Relaxed structures: SiO2

Hydrostatic pressure was applied to SiO2. The atoms and the lattice relaxed at each pressure.

SiO2 (P3121), relaxed in LAK (VASP):
{"group": "P3_121", "cell": {"a": 4.906, "c": 5.413}, "sites": [["O", "6c", 0.1423, 0.7291, 0.4503], ["Si", "3a", 0, 0.4676, "2/3"]]}

SiO2 (P3121), at 2 GPa, relaxed in PBEsol (VASP):
{"group": "P3_121", "cell": {"a": 4.858, "c": 5.374}, "sites": [["O", "6c", 0.1275, 0.719, 0.4413], ["Si", "3a", 0, 0.4618, "2/3"]]}

SiO2 (P3121), at 2 GPa, relaxed in LAK (VASP):
{"group": "P3_121", "cell": {"a": 4.833, "c": 5.355}, "sites": [["O", "6c", 0.1288, 0.7189, 0.4423], ["Si", "3a", 0, 0.4612, "2/3"]]}

SiO2 (P3121), at 4 GPa, relaxed in PBEsol (VASP):
{"group": "P3_121", "cell": {"a": 4.779, "c": 5.318}, "sites": [["O", "6c", 0.1141, 0.7096, 0.4342], ["Si", "3a", 0, 0.4557, "2/3"]]}

SiO2 (P3121), at 4 GPa, relaxed in LAK (VASP):
{"group": "P3_121", "cell": {"a": 4.771, "c": 5.307}, "sites": [["O", "6c", 0.1181, 0.7114, 0.4366], ["Si", "3a", 0, 0.4563, "2/3"]]}

SiO2 (P3121), at 8 GPa, relaxed in PBEsol (VASP):
{"group": "P3_121", "cell": {"a": 4.654, "c": 5.251}, "sites": [["O", "6c", 0.0949, 0.6978, 0.4264], ["Si", "3a", 0, 0.4473, "2/3"]]}

SiO2 (P3121), at 8 GPa, relaxed in LAK (VASP):
{"group": "P3_121", "cell": {"a": 4.672, "c": 5.246}, "sites": [["O", "6c", 0.1029, 0.7017, 0.43], ["Si", "3a", 0, 0.4493, "2/3"]]}
